Relaxed structures: HfTiSe2Te2

Biaxial strain was applied to HfTiSe2Te2 in the (0001) plane. Positive strain is tensile. The atoms and the rest of the lattice relaxed, so that the only stress is the imposed one.

HfTiSe2Te2 (P3m1), relaxed in optB88-vdW (CP2K):
{"group": "P3m1", "cell": {"a": 3.794, "c": 13.105}, "sites": [["Hf", "1a", 0, 0, 0.0227], ["Se", "1b", "1/3", "2/3", 0.1384], ["Se", "1c", "2/3", "1/3", 0.3718], ["Te", "1b", "1/3", "2/3", 0.6131], ["Te", "1c", "2/3", "1/3", 0.8786], ["Ti", "1a", 0, 0, 0.4754]]}

HfTiSe2Te2 (P3m1), -2% biaxial strain in the (0001) plane, relaxed in r2SCAN+rVV10 (our DFT code):
{"group": "P3m1", "cell": {"a": 3.692, "c": 13.122}, "sites": [["Hf", "1a", 0, 0, 0.0218], ["Se", "1b", "1/3", "2/3", 0.1394], ["Se", "1c", "2/3", "1/3", 0.3716], ["Te", "1b", "1/3", "2/3", 0.6142], ["Te", "1c", "2/3", "1/3", 0.8763], ["Ti", "1a", 0, 0, 0.4769]]}

HfTiSe2Te2 (P3m1), -2% biaxial strain in the (0001) plane, relaxed in rVV10 (our DFT code):
{"group": "P3m1", "cell": {"a": 3.726, "c": 13.159}, "sites": [["Hf", "1a", 0, 0, 0.0219], ["Se", "1b", "1/3", "2/3", 0.1417], ["Se", "1c", "2/3", "1/3", 0.3697], ["Te", "1b", "1/3", "2/3", 0.6162], ["Te", "1c", "2/3", "1/3", 0.8739], ["Ti", "1a", 0, 0, 0.4765]]}

HfTiSe2Te2 (P3m1), -2% biaxial strain in the (0001) plane, relaxed in LDA (VASP):
{"group": "P3m1", "cell": {"a": 3.583, "c": 12.701}, "sites": [["Hf", "1a", 0, 0, 0.0217], ["Se", "1b", "1/3", "2/3", 0.1457], ["Se", "1c", "2/3", "1/3", 0.3661], ["Te", "1b", "1/3", "2/3", 0.6202], ["Te", "1c", "2/3", "1/3", 0.8692], ["Ti", "1a", 0, 0, 0.4771]]}

HfTiSe2Te2 (P3m1), -2% biaxial strain in the (0001) plane, relaxed in optB88-vdW (CP2K):
{"group": "P3m1", "cell": {"a": 3.718, "c": 13.282}, "sites": [["Hf", "1a", 0, 0, 0.0231], ["Se", "1b", "1/3", "2/3", 0.1398], ["Se", "1c", "2/3", "1/3", 0.3702], ["Te", "1b", "1/3", "2/3", 0.6132], ["Te", "1c", "2/3", "1/3", 0.8783], ["Ti", "1a", 0, 0, 0.4754]]}

HfTiSe2Te2 (P3m1), -1% biaxial strain in the (0001) plane, relaxed in r2SCAN+rVV10 (our DFT code):
{"group": "P3m1", "cell": {"a": 3.73, "c": 13.038}, "sites": [["Hf", "1a", 0, 0, 0.0213], ["Se", "1b", "1/3", "2/3", 0.1383], ["Se", "1c", "2/3", "1/3", 0.3726], ["Te", "1b", "1/3", "2/3", 0.6143], ["Te", "1c", "2/3", "1/3", 0.8764], ["Ti", "1a", 0, 0, 0.4771]]}

HfTiSe2Te2 (P3m1), -1% biaxial strain in the (0001) plane, relaxed in rVV10 (our DFT code):
{"group": "P3m1", "cell": {"a": 3.764, "c": 13.069}, "sites": [["Hf", "1a", 0, 0, 0.0217], ["Se", "1b", "1/3", "2/3", 0.1409], ["Se", "1c", "2/3", "1/3", 0.3707], ["Te", "1b", "1/3", "2/3", 0.6163], ["Te", "1c", "2/3", "1/3", 0.8739], ["Ti", "1a", 0, 0, 0.4766]]}

HfTiSe2Te2 (P3m1), -1% biaxial strain in the (0001) plane, relaxed in LDA (VASP):
{"group": "P3m1", "cell": {"a": 3.619, "c": 12.597}, "sites": [["Hf", "1a", 0, 0, 0.0208], ["Se", "1b", "1/3", "2/3", 0.1445], ["Se", "1c", "2/3", "1/3", 0.3675], ["Te", "1b", "1/3", "2/3", 0.6208], ["Te", "1c", "2/3", "1/3", 0.8686], ["Ti", "1a", 0, 0, 0.4778]]}

HfTiSe2Te2 (P3m1), -1% biaxial strain in the (0001) plane, relaxed in optB88-vdW (CP2K):
{"group": "P3m1", "cell": {"a": 3.756, "c": 13.193}, "sites": [["Hf", "1a", 0, 0, 0.0227], ["Se", "1b", "1/3", "2/3", 0.139], ["Se", "1c", "2/3", "1/3", 0.3711], ["Te", "1b", "1/3", "2/3", 0.6133], ["Te", "1c", "2/3", "1/3", 0.8783], ["Ti", "1a", 0, 0, 0.4756]]}

HfTiSe2Te2 (P3m1), +1% biaxial strain in the (0001) plane, relaxed in r2SCAN+rVV10 (our DFT code):
{"group": "P3m1", "cell": {"a": 3.805, "c": 12.878}, "sites": [["Hf", "1a", 0, 0, 0.0207], ["Se", "1b", "1/3", "2/3", 0.1365], ["Se", "1c", "2/3", "1/3", 0.3746], ["Te", "1b", "1/3", "2/3", 0.6142], ["Te", "1c", "2/3", "1/3", 0.8767], ["Ti", "1a", 0, 0, 0.4773]]}

HfTiSe2Te2 (P3m1), +1% biaxial strain in the (0001) plane, relaxed in rVV10 (our DFT code):
{"group": "P3m1", "cell": {"a": 3.84, "c": 12.881}, "sites": [["Hf", "1a", 0, 0, 0.021], ["Se", "1b", "1/3", "2/3", 0.1392], ["Se", "1c", "2/3", "1/3", 0.3725], ["Te", "1b", "1/3", "2/3", 0.6164], ["Te", "1c", "2/3", "1/3", 0.8741], ["Ti", "1a", 0, 0, 0.4767]]}

HfTiSe2Te2 (P3m1), +1% biaxial strain in the (0001) plane, relaxed in LDA (VASP):
{"group": "P3m1", "cell": {"a": 3.692, "c": 12.372}, "sites": [["Hf", "1a", 0, 0, 0.0192], ["Se", "1b", "1/3", "2/3", 0.1423], ["Se", "1c", "2/3", "1/3", 0.3702], ["Te", "1b", "1/3", "2/3", 0.6221], ["Te", "1c", "2/3", "1/3", 0.8669], ["Ti", "1a", 0, 0, 0.4793]]}

HfTiSe2Te2 (P3m1), +1% biaxial strain in the (0001) plane, relaxed in optB88-vdW (CP2K):
{"group": "P3m1", "cell": {"a": 3.832, "c": 13.016}, "sites": [["Hf", "1a", 0, 0, 0.0227], ["Se", "1b", "1/3", "2/3", 0.1379], ["Se", "1c", "2/3", "1/3", 0.3725], ["Te", "1b", "1/3", "2/3", 0.6129], ["Te", "1c", "2/3", "1/3", 0.8789], ["Ti", "1a", 0, 0, 0.4752]]}

HfTiSe2Te2 (P3m1), +2% biaxial strain in the (0001) plane, relaxed in r2SCAN+rVV10 (our DFT code):
{"group": "P3m1", "cell": {"a": 3.843, "c": 12.794}, "sites": [["Hf", "1a", 0, 0, 0.0205], ["Se", "1b", "1/3", "2/3", 0.1357], ["Se", "1c", "2/3", "1/3", 0.3756], ["Te", "1b", "1/3", "2/3", 0.6141], ["Te", "1c", "2/3", "1/3", 0.8768], ["Ti", "1a", 0, 0, 0.4773]]}

HfTiSe2Te2 (P3m1), +2% biaxial strain in the (0001) plane, relaxed in rVV10 (our DFT code):
{"group": "P3m1", "cell": {"a": 3.878, "c": 12.79}, "sites": [["Hf", "1a", 0, 0, 0.0207], ["Se", "1b", "1/3", "2/3", 0.1383], ["Se", "1c", "2/3", "1/3", 0.3736], ["Te", "1b", "1/3", "2/3", 0.6165], ["Te", "1c", "2/3", "1/3", 0.8741], ["Ti", "1a", 0, 0, 0.4768]]}

HfTiSe2Te2 (P3m1), +2% biaxial strain in the (0001) plane, relaxed in LDA (VASP):
{"group": "P3m1", "cell": {"a": 3.729, "c": 12.28}, "sites": [["Hf", "1a", 0, 0, 0.0186], ["Se", "1b", "1/3", "2/3", 0.1411], ["Se", "1c", "2/3", "1/3", 0.3715], ["Te", "1b", "1/3", "2/3", 0.6225], ["Te", "1c", "2/3", "1/3", 0.8666], ["Ti", "1a", 0, 0, 0.4797]]}

HfTiSe2Te2 (P3m1), +2% biaxial strain in the (0001) plane, relaxed in optB88-vdW (CP2K):
{"group": "P3m1", "cell": {"a": 3.869, "c": 12.924}, "sites": [["Hf", "1a", 0, 0, 0.0225], ["Se", "1b", "1/3", "2/3", 0.1372], ["Se", "1c", "2/3", "1/3", 0.3733], ["Te", "1b", "1/3", "2/3", 0.6129], ["Te", "1c", "2/3", "1/3", 0.8789], ["Ti", "1a", 0, 0, 0.4751]]}

HfTiSe2Te2 (P3m1), +2% biaxial strain in the (0001) plane, other dimensions held, relaxed in r2SCAN+rVV10 (our DFT code):
{"group": "P3m1", "cell": {"a": 3.843, "c": 12.957}, "sites": [["Hf", "1a", 0, 0, 0.0208], ["Se", "1b", "1/3", "2/3", 0.1347], ["Se", "1c", "2/3", "1/3", 0.3764], ["Te", "1b", "1/3", "2/3", 0.6124], ["Te", "1c", "2/3", "1/3", 0.8787], ["Ti", "1a", 0, 0, 0.4771]]}

HfTiSe2Te2 (P3m1), +2% biaxial strain in the (0001) plane, other dimensions held, relaxed in rVV10 (our DFT code):
{"group": "P3m1", "cell": {"a": 3.878, "c": 12.975}, "sites": [["Hf", "1a", 0, 0, 0.021], ["Se", "1b", "1/3", "2/3", 0.1371], ["Se", "1c", "2/3", "1/3", 0.3746], ["Te", "1b", "1/3", "2/3", 0.6147], ["Te", "1c", "2/3", "1/3", 0.8761], ["Ti", "1a", 0, 0, 0.4766]]}

HfTiSe2Te2 (P3m1), +2% biaxial strain in the (0001) plane, other dimensions held, relaxed in LDA (VASP):
{"group": "P3m1", "cell": {"a": 3.729, "c": 12.476}, "sites": [["Hf", "1a", 0, 0, 0.0193], ["Se", "1b", "1/3", "2/3", 0.1399], ["Se", "1c", "2/3", "1/3", 0.3725], ["Te", "1b", "1/3", "2/3", 0.6202], ["Te", "1c", "2/3", "1/3", 0.8692], ["Ti", "1a", 0, 0, 0.4789]]}

HfTiSe2Te2 (P3m1), +2% biaxial strain in the (0001) plane, other dimensions held, relaxed in optB88-vdW (CP2K):
{"group": "P3m1", "cell": {"a": 3.869, "c": 13.109}, "sites": [["Hf", "1a", 0, 0, 0.023], ["Se", "1b", "1/3", "2/3", 0.1362], ["Se", "1c", "2/3", "1/3", 0.3741], ["Te", "1b", "1/3", "2/3", 0.6109], ["Te", "1c", "2/3", "1/3", 0.8811], ["Ti", "1a", 0, 0, 0.4747]]}
